Relaxed structures: ZrMoN

A uniaxial stress strained ZrMoN along [110]. Positive strain is tensile. Indices refer to the conventional cell of the ordered crystal (P4/nmm). The atoms and the rest of the lattice relaxed, so that the only stress is the imposed one.

ZrMoN (P4/nmm), -1% uniaxial strain along [110], relaxed in r2SCAN:
{"group": "Cmme", "cell": {"a": 4.504, "b": 4.558, "c": 7.827}, "sites": [["Mo", "4g", 0, 0.25, 0.4158], ["N", "4g", 0, 0.25, 0.1345], ["Zr", "4g", 0, 0.25, 0.8432]]}

ZrMoN (P4/nmm), -1% uniaxial strain along [110], relaxed in PBEsol:
{"group": "Cmme", "cell": {"a": 4.479, "b": 4.532, "c": 7.742}, "sites": [["Mo", "4g", 0, 0.25, 0.4154], ["N", "4g", 0, 0.25, 0.1363], ["Zr", "4g", 0, 0.25, 0.8457]]}

ZrMoN (P4/nmm), -0.5% uniaxial strain along [110], relaxed in r2SCAN:
{"group": "Cmme", "cell": {"a": 4.527, "b": 4.554, "c": 7.814}, "sites": [["Mo", "4g", 0, 0.25, 0.4159], ["N", "4g", 0, 0.25, 0.1347], ["Zr", "4g", 0, 0.25, 0.8434]]}

ZrMoN (P4/nmm), -0.5% uniaxial strain along [110], relaxed in PBEsol:
{"group": "Cmme", "cell": {"a": 4.502, "b": 4.528, "c": 7.732}, "sites": [["Mo", "4g", 0, 0.25, 0.4155], ["N", "4g", 0, 0.25, 0.1364], ["Zr", "4g", 0, 0.25, 0.8458]]}

ZrMoN (P4/nmm), +0.5% uniaxial strain along [110], relaxed in r2SCAN:
{"group": "Cmme", "cell": {"a": 4.545, "b": 4.572, "c": 7.793}, "sites": [["Mo", "4g", 0, 0.25, 0.5839], ["N", "4g", 0, 0.25, 0.865], ["Zr", "4g", 0, 0.25, 0.1563]]}

ZrMoN (P4/nmm), +0.5% uniaxial strain along [110], relaxed in PBEsol:
{"group": "Cmme", "cell": {"a": 4.521, "b": 4.547, "c": 7.714}, "sites": [["Mo", "4g", 0, 0.25, 0.5843], ["N", "4g", 0, 0.25, 0.8633], ["Zr", "4g", 0, 0.25, 0.1541]]}

ZrMoN (P4/nmm), +1% uniaxial strain along [110], relaxed in r2SCAN:
{"group": "Cmme", "cell": {"a": 4.541, "b": 4.595, "c": 7.783}, "sites": [["Mo", "4g", 0, 0.25, 0.5838], ["N", "4g", 0, 0.25, 0.8648], ["Zr", "4g", 0, 0.25, 0.1561]]}

ZrMoN (P4/nmm), +1% uniaxial strain along [110], relaxed in PBEsol:
{"group": "Cmme", "cell": {"a": 4.517, "b": 4.57, "c": 7.704}, "sites": [["Mo", "4g", 0, 0.25, 0.5843], ["N", "4g", 0, 0.25, 0.8632], ["Zr", "4g", 0, 0.25, 0.154]]}

ZrMoN (P4/nmm), +1% uniaxial strain along [110], other dimensions held, relaxed in r2SCAN:
{"group": "Cmme", "cell": {"a": 4.549, "b": 4.595, "c": 7.804}, "sites": [["Mo", "4g", 0, 0.25, 0.5838], ["N", "4g", 0, 0.25, 0.8648], ["Zr", "4g", 0, 0.25, 0.1561]]}

ZrMoN (P4/nmm), +1% uniaxial strain along [110], other dimensions held, relaxed in PBEsol:
{"group": "Cmme", "cell": {"a": 4.524, "b": 4.57, "c": 7.723}, "sites": [["Mo", "4g", 0, 0.25, 0.5843], ["N", "4g", 0, 0.25, 0.8632], ["Zr", "4g", 0, 0.25, 0.1539]]}
